Relaxed structures: Zr2AlC

One point defect at a time was put into Zr2AlC: Al vacancy; Zr-on-Al antisite; Zr vacancy. The perfect cell has 28 atoms. Its lattice was held, and the atoms relaxed.

A neutral Al vacancy in Zr2AlC (R-3m), 28-atom cell, relaxed in r2SCAN:
{"group": "R-3", "cell": {"a": 8.774, "c": 21.791}, "sites": [["Al", "18f", 0.0391, 0.8173, 0.6678], ["C", "3b", 0, 0, 0.5], ["C", "18f", 0.0461, 0.8079, 0.1654], ["Zr", "6c", 0, 0, 0.2211], ["Zr", "18f", 0.0465, 0.8081, 0.442], ["Zr", "18f", 0.0473, 0.8041, 0.8931]]}

A neutral Al vacancy in Zr2AlC (R-3m), 28-atom cell, relaxed in PBEsol:
{"group": "R-3", "cell": {"a": 8.697, "c": 21.675}, "sites": [["Al", "18f", 0.0426, 0.2275, 0.6675], ["C", "3b", 0, 0, 0.5], ["C", "18f", 0.046, 0.2382, 0.1658], ["Zr", "6c", 0, 0, 0.2221], ["Zr", "18f", 0.047, 0.2416, 0.8926], ["Zr", "18f", 0.0472, 0.2385, 0.4421]]}

A neutral Zr-on-Al antisite in Zr2AlC (R-3m), 28-atom cell, relaxed in r2SCAN:
{"group": "R-3", "cell": {"a": 8.774, "c": 21.791}, "sites": [["Al", "18f", 0.06, 0.7944, 0.666], ["C", "3b", 0, 0, 0.5], ["C", "18f", 0.0494, 0.811, 0.1686], ["Zr", "3a", 0, 0, 0], ["Zr", "6c", 0, 0, 0.2301], ["Zr", "18f", 0.0449, 0.8082, 0.4407], ["Zr", "18f", 0.0473, 0.8095, 0.889]]}

A neutral Zr-on-Al antisite in Zr2AlC (R-3m), 28-atom cell, relaxed in PBEsol:
{"group": "R-3", "cell": {"a": 8.697, "c": 21.675}, "sites": [["Al", "18f", 0.0574, 0.261, 0.666], ["C", "3b", 0, 0, 0.5], ["C", "18f", 0.0492, 0.2382, 0.1684], ["Zr", "3a", 0, 0, 0], ["Zr", "6c", 0, 0, 0.2291], ["Zr", "18f", 0.0448, 0.2368, 0.4411], ["Zr", "18f", 0.0473, 0.2378, 0.8893]]}

A neutral Zr vacancy in Zr2AlC (R-3m), 28-atom cell, relaxed in r2SCAN:
{"group": "R3", "cell": {"a": 8.774, "c": 21.791}, "sites": [["Al", "3a", 0, 0, 0.0003], ["Al", "9b", 0.0498, 0.8064, 0.6675], ["Al", "9b", 0.1514, 0.4304, 0.9995], ["C", "3a", 0, 0, 0.5018], ["C", "9b", 0.0491, 0.7974, 0.1631], ["C", "9b", 0.138, 0.4279, 0.5011], ["Zr", "3a", 0, 0, 0.7745], ["Zr", "9b", 0.0455, 0.806, 0.8911], ["Zr", "9b", 0.0543, 0.8153, 0.4405], ["Zr", "9b", 0.1454, 0.4237, 0.2255], ["Zr", "9b", 0.1493, 0.4361, 0.7779]]}

A neutral Zr vacancy in Zr2AlC (R-3m), 28-atom cell, relaxed in PBEsol:
{"group": "R3", "cell": {"a": 8.697, "c": 21.675}, "sites": [["Al", "3a", 0, 0, 0.9997], ["Al", "9b", 0.0517, 0.232, 0.6674], ["Al", "9b", 0.1419, 0.7155, 0.9991], ["C", "3a", 0, 0, 0.4985], ["C", "9b", 0.0439, 0.2387, 0.1655], ["C", "9b", 0.1319, 0.715, 0.5032], ["Zr", "3a", 0, 0, 0.2247], ["Zr", "9b", 0.0461, 0.2311, 0.889], ["Zr", "9b", 0.0545, 0.2427, 0.4416], ["Zr", "9b", 0.1391, 0.7123, 0.7756], ["Zr", "9b", 0.1482, 0.7206, 0.2258]]}
